PtSO4 (I-4)

The starting structure is a calculated one from the Open Quantum Materials Database.

The geometry is from r2SCAN (VASP, 520 eV cutoff) under symmetry constraints. Single-point runs followed with the hybrid HSE06 (VASP). Values from PBEsol (Quantum ESPRESSO) follow a separate relaxation.

Computing times, on virtual CPUs of a shared Intel Xeon server
Method | k-points | One run
r2SCAN (VASP) | 8×8×8 | not given
PBEsol (Quantum ESPRESSO) | 8×8×8 | 2.5 min on 2 CPUs
mBJ (VASP) | 8×8×8 | not given
B1WC (VASP) | 4×4×4 | not given
HSE06 (VASP) | 4×4×4 | not given
One run is the wall time to compute the 6-atom cell from scratch, at fixed geometry with those k-points, plus any analysis of its bands, orbitals and charges, which differs between methods.

Spin-orbit coupling is left out of the properties listed below, though the crystal holds Pt. The formation energy's elemental references include the S8 molecule.

Band gap (eV): r2SCAN gives 1.93, HSE06 gives 3.47, PBEsol gives 1.73
Formation energy (eV/atom): r2SCAN gives −0.943, PBEsol gives −0.867
Volume per atom (Å³): r2SCAN gives 12.21, PBEsol gives 12.16
Bulk modulus (GPa): PBEsol gives 65
Harmonic-mean electron mass (m_e): r2SCAN gives 3.629, PBEsol gives 3.743
Shear modulus (GPa): PBEsol gives 46

In r2SCAN the gap is indirect; the valence edge is mainly Pt d; the conduction edge is mainly Pt d. The machine-learned potential MACE-MPA-0 disagrees on the volume per atom, giving 13.53 Å³. TASK in the program GPAW has no result, as it didn't converge within the allowed steps.

At 0 K, PBEsol finds no imaginary vibration at the zone centre.

data_PtSO4
_symmetry_space_group_name_H-M 'I-4'
_symmetry_Int_Tables_number 82
_cell_length_a 6.001
_cell_length_b 6.001
_cell_length_c 4.067
_cell_angle_alpha 90
_cell_angle_beta 90
_cell_angle_gamma 90
loop_
_atom_site_label
_atom_site_fract_x
_atom_site_fract_y
_atom_site_fract_z
O1 0.6762 0.0952 0.0369
S1 0.5 0 0.25
Pt1 0 0 0

Pt has 4 O at 2.03 Å; S has 4 O at 1.48 Å.